Relaxed structures: CoNi2Si6

Biaxial strain was applied to CoNi2Si6 in the (001) plane. Positive strain is tensile. Indices refer to the conventional cell of the ordered crystal (Immm). On the cubic axes of the simpler crystal in which Co and Ni aren't told apart, (001) is of the type {110}. The atoms and the rest of the lattice relaxed, so that the only stress is the imposed one.

CoNi2Si6 (Immm), -0.8% biaxial strain in the (001) plane, relaxed in LDA (VASP):
{"group": "Immm", "cell": {"a": 3.729, "b": 5.279, "c": 11.327}, "sites": [["Co", "2a", 0, 0, 0], ["Ni", "4i", 0, 0, 0.3326], ["Si", "4h", 0, 0.2514, 0.5], ["Si", "8l", 0, 0.2474, 0.1651]]}

CoNi2Si6 (Immm), -1.6% biaxial strain in the (001) plane, relaxed in LDA (VASP):
{"group": "Immm", "cell": {"a": 3.699, "b": 5.237, "c": 11.401}, "sites": [["Co", "2a", 0, 0, 0], ["Ni", "4i", 0, 0, 0.3325], ["Si", "4h", 0, 0.2493, 0.5], ["Si", "8l", 0, 0.2458, 0.1651]]}

CoNi2Si6 (Immm), -2.4% biaxial strain in the (001) plane, relaxed in LDA (VASP):
{"group": "Immm", "cell": {"a": 3.669, "b": 5.194, "c": 11.472}, "sites": [["Co", "2a", 0, 0, 0], ["Ni", "4i", 0, 0, 0.3324], ["Si", "4h", 0, 0.2475, 0.5], ["Si", "8l", 0, 0.2444, 0.165]]}

CoNi2Si6 (Immm), -2.4% biaxial strain in the (001) plane, other dimensions held, relaxed in LDA (VASP):
{"group": "Immm", "cell": {"a": 3.669, "b": 5.194, "c": 11.258}, "sites": [["Co", "2a", 0, 0, 0], ["Ni", "4i", 0, 0, 0.3325], ["Si", "4h", 0, 0.2497, 0.5], ["Si", "8l", 0, 0.2463, 0.1651]]}
